CaCu2Sn (P4/mmm)

This crystal was built from CaPd2Sn (P4/mmm) by replacing Pd by Cu.

Method
The geometry is from r2SCAN (500 eV cutoff) under symmetry constraints. Values from the hybrid HSE06 follow a separate relaxation.

Computing times, on virtual CPUs of a shared AMD EPYC server
Method | k-points | One run
r2SCAN | 8×8×11 | 33 s on 1 CPU
r2SCAN+SOC | 8×8×11 | 55 s on 1 CPU
HSE06 | 7×7×9 | 27 s on 4 CPUs
One run is the wall time to compute the 4-atom cell from scratch, at fixed geometry with those k-points, plus any analysis of its bands, orbitals and charges, which differs between methods.

A machine-learned potential finds that this structure, once disturbed, distorts and gains at least 124 meV per atom. The plasma energy is the unscreened one, from the bands' slopes on the Fermi surface, which was sampled on a fine grid of its own, and not on the k-mesh. It is not the plasmon's energy, which is shifted by transitions between bands. Among metals that have been measured, Drude fits to optical data mostly come within 10% of such values for simple and noble metals. They are up to about 40% lower for transition metals and their compounds, and lower still for strongly correlated ones. The mean over directions is a root mean square, and can be far from the value in any one direction: here the values in the basal plane and along c differ by a factor of up to 1.6. The product ρλ of resistivity and mean free path follows from the Fermi surface alone, which was sampled on a fine grid of its own, and not on the k-mesh. It assumes one mean free path λ for all electrons, and gives neither ρ nor λ by itself. The smaller it is, the less resistivity a thin film's or wire's surfaces add. As a guide to real films it is rough: among metals that have been measured, fits to resistivity against thickness match it for some, and are larger for most, at times tenfold. The mean over directions is a harmonic one, and can be far from the value in any one direction: here the values in the basal plane and along c differ by a factor of up to 2.3. HSE06 tends to make a metal's bands too wide and its moments too large, so a GGA is often nearer to measurement.

Structure
The crystal is tetragonal (P4/mmm). Its primitive cell in extended XYZ format, in Å:
4
Lattice="4.4595 0 0 0 4.4595 0 0 0 3.8273" pbc="T T T"
Ca 0 0 0
Cu 0 2.23 1.914
Cu 2.23 0 1.914
Sn 2.23 2.23 0

Properties
Method | Formation energy (eV/atom) | Volume per atom (Å³) | Drude plasma energy (mean over directions), in eV | Resistivity times mean free path, ρλ (mean over directions), in 10⁻¹⁶ Ω m²
r2SCAN | −0.027 | 19.03 | 7.23 | 9.4
HSE06 | −0.065 | 19.75 | n/a | n/a

It has no band gap in r2SCAN. It has none in HSE06 either.

Stability
At 0 K, PBEsol in a DFT program finds no imaginary vibration at the zone centre, though HSE06 finds a vibration that is very soft or unstable.